Computed properties of Ru6Ir (P-3m1)

The starting structure is that of Ru (P6_3/mmc), with 1/7 of the Ru replaced by Ir in one ordered arrangement.

Method
The geometry is from r2SCAN (VASP, 450 eV cutoff) under symmetry constraints. Values from the machine-learned potential SevenNet-0 follow a separate relaxation.

Computing times, on virtual CPUs of a shared server
Method | k-points | One run
r2SCAN (VASP) | 14×14×1 | not given
r2SCAN (GPAW) | 14×14×1 | 6.4 min on 8 CPUs
SevenNet-0 | n/a | under 1 s on 1 CPU
One run is the wall time to compute the 14-atom cell from scratch, at fixed geometry with those k-points, plus any analysis of its bands, orbitals and charges, which differs between methods.

The density of states is a broadened average over interpolated bands, and can be 20% or more from the value at the Fermi level itself.

Structure
data_Ru6Ir
_symmetry_space_group_name_H-M 'P-3m1'
_symmetry_Int_Tables_number 164
_cell_length_a 2.711
_cell_length_b 2.711
_cell_length_c 30.041
_cell_angle_alpha 90
_cell_angle_beta 90
_cell_angle_gamma 120
loop_
_atom_site_label
_atom_site_fract_x
_atom_site_fract_y
_atom_site_fract_z
Ru1 0.3333 0.6667 0.319
Ru2 0.6667 0.3333 0.2487
Ru3 0.3333 0.6667 0.1778
Ru4 0.6667 0.3333 0.1065
Ru5 0.3333 0.6667 0.0355
Ru6 0.3333 0.6667 0.4652
Ir1 0.6667 0.3333 0.3923

Properties
Property | Method and value
Formation energy (eV/atom) | r2SCAN gives −0.016, SevenNet-0 gives 0.018
Volume per atom (Å³) | r2SCAN gives 13.66, SevenNet-0 gives 14.08
Bulk modulus (GPa) | SevenNet-0 gives 294
Density of states within 0.4 eV of E_F (states/eV per atom) | r2SCAN gives 0.82

It has no band gap in r2SCAN, and the states at the Fermi level are mainly Ru d.

Stability
At 0 K, SevenNet-0 finds no imaginary vibration at the zone centre.